Relaxed structures: TlGaPAs

A uniaxial stress strained TlGaPAs along [001]. Positive strain is tensile. Indices refer to the conventional cell of the ordered crystal (Pmm2). On the tetragonal axes of the simpler crystal in which P and As aren't told apart, [001] is of the type <001>. The atoms and the rest of the lattice relaxed, so that the only stress is the imposed one.

TlGaPAs (Pmm2), relaxed in LDA (GPAW):
{"group": "Pmm2", "cell": {"a": 4.059, "b": 4.092, "c": 5.824}, "sites": [["As", "1d", 0.5, 0.5, 0.9746], ["Ga", "1c", 0.5, 0, 0.7427], ["P", "1a", 0, 0, 0.5232], ["Tl", "1b", 0, 0.5, 0.2595]]}

TlGaPAs (Pmm2), relaxed in r2SCAN+D3(BJ) (GPAW):
{"group": "Pmm2", "cell": {"a": 4.08, "b": 4.115, "c": 5.883}, "sites": [["As", "1d", 0.5, 0.5, 0.9731], ["Ga", "1c", 0.5, 0, 0.7429], ["P", "1a", 0, 0, 0.5248], ["Tl", "1b", 0, 0.5, 0.2592]]}

TlGaPAs (Pmm2), -1% uniaxial strain along [001], relaxed in PBEsol (VASP):
{"group": "Pmm2", "cell": {"a": 4.095, "b": 4.137, "c": 5.825}, "sites": [["As", "1d", 0.5, 0.5, 0.9721], ["Ga", "1c", 0.5, 0, 0.7419], ["P", "1a", 0, 0, 0.5258], ["Tl", "1b", 0, 0.5, 0.2601]]}

TlGaPAs (Pmm2), -1% uniaxial strain along [001], relaxed in LDA (GPAW):
{"group": "Pmm2", "cell": {"a": 4.073, "b": 4.106, "c": 5.765}, "sites": [["As", "1d", 0.5, 0.5, 0.9744], ["Ga", "1c", 0.5, 0, 0.7427], ["P", "1a", 0, 0, 0.5233], ["Tl", "1b", 0, 0.5, 0.2596]]}

TlGaPAs (Pmm2), +1% uniaxial strain along [001], relaxed in PBEsol (VASP):
{"group": "Pmm2", "cell": {"a": 4.068, "b": 4.109, "c": 5.943}, "sites": [["As", "1d", 0.5, 0.5, 0.9725], ["Ga", "1c", 0.5, 0, 0.742], ["P", "1a", 0, 0, 0.5256], ["Tl", "1b", 0, 0.5, 0.2599]]}

TlGaPAs (Pmm2), +1% uniaxial strain along [001], relaxed in LDA (GPAW):
{"group": "Pmm2", "cell": {"a": 4.045, "b": 4.078, "c": 5.882}, "sites": [["As", "1d", 0.5, 0.5, 0.9747], ["Ga", "1c", 0.5, 0, 0.7427], ["P", "1a", 0, 0, 0.5231], ["Tl", "1b", 0, 0.5, 0.2594]]}

TlGaPAs (Pmm2), +2% uniaxial strain along [001], relaxed in PBEsol (VASP):
{"group": "Pmm2", "cell": {"a": 4.054, "b": 4.095, "c": 6.002}, "sites": [["As", "1d", 0.5, 0.5, 0.9726], ["Ga", "1c", 0.5, 0, 0.742], ["P", "1a", 0, 0, 0.5256], ["Tl", "1b", 0, 0.5, 0.2598]]}

TlGaPAs (Pmm2), +2% uniaxial strain along [001], relaxed in LDA (GPAW):
{"group": "Pmm2", "cell": {"a": 4.031, "b": 4.064, "c": 5.94}, "sites": [["As", "1d", 0.5, 0.5, 0.9749], ["Ga", "1c", 0.5, 0, 0.7427], ["P", "1a", 0, 0, 0.5231], ["Tl", "1b", 0, 0.5, 0.2593]]}

TlGaPAs (Pmm2), +2% uniaxial strain along [001], relaxed in r2SCAN+D3(BJ) (GPAW):
{"group": "Pmm2", "cell": {"a": 4.054, "b": 4.087, "c": 6.0}, "sites": [["As", "1d", 0.5, 0.5, 0.9734], ["Ga", "1c", 0.5, 0, 0.7429], ["P", "1a", 0, 0, 0.5247], ["Tl", "1b", 0, 0.5, 0.259]]}

TlGaPAs (Pmm2), +2% uniaxial strain along [001], other dimensions held, relaxed in PBEsol (VASP):
{"group": "Pmm2", "cell": {"a": 4.081, "b": 4.123, "c": 6.002}, "sites": [["As", "1d", 0.5, 0.5, 0.9727], ["Ga", "1c", 0.5, 0, 0.742], ["P", "1a", 0, 0, 0.5255], ["Tl", "1b", 0, 0.5, 0.2598]]}

TlGaPAs (Pmm2), +2% uniaxial strain along [001], other dimensions held, relaxed in LDA (GPAW):
{"group": "Pmm2", "cell": {"a": 4.059, "b": 4.092, "c": 5.94}, "sites": [["As", "1d", 0.5, 0.5, 0.9749], ["Ga", "1c", 0.5, 0, 0.7428], ["P", "1a", 0, 0, 0.5231], ["Tl", "1b", 0, 0.5, 0.2593]]}
